Relaxed structures: CuAlCr4S8

One point defect at a time was put into CuAlCr4S8: S vacancy (next to 3 Cr and 1 Cu); C interstitial. The perfect cell has 28 atoms. Its lattice was held, and the atoms relaxed.

A neutral C interstitial in CuAlCr4S8 (F-43m), 28-atom cell, spin-polarized, relaxed in PBE (VASP):
29
Lattice="4.9815 0 4.9815 4.9815 0 -4.9815 0 9.963 0" pbc="T T T"
Al 4.974 4.992 -4.97
S 3.814 1.149 -3.812
Cr 6.173 1.222 -3.762
S 6.28 3.59 -3.681
Cu 2.488 2.466 -2.478
S 6.151 6.147 -2.083
S 6.297 1.409 -1.291
S 8.607 3.702 -1.323
S 3.719 8.622 -1.317
Cr 8.742 1.246 -1.193
S 3.817 3.812 -1.176
Cr 6.17 3.93 -1.223
Cr 3.953 6.169 -1.228
S 1.427 6.318 -1.167
Cr 1.246 8.761 -1.207
S 1.149 1.164 -1.147
C 5.847 5.852 -0.482
Al 5.016 0.021 0.017
S 1.147 8.859 1.134
Cr 3.744 3.739 1.206
S 6.108 3.755 1.201
S 3.826 6.105 1.169
Cr 8.735 8.74 1.221
S 3.644 1.315 1.339
S 8.544 6.285 1.302
S 6.301 8.604 1.336
Cr 6.146 6.101 1.372
Cu 2.714 7.72 2.302
S 3.858 8.844 3.84
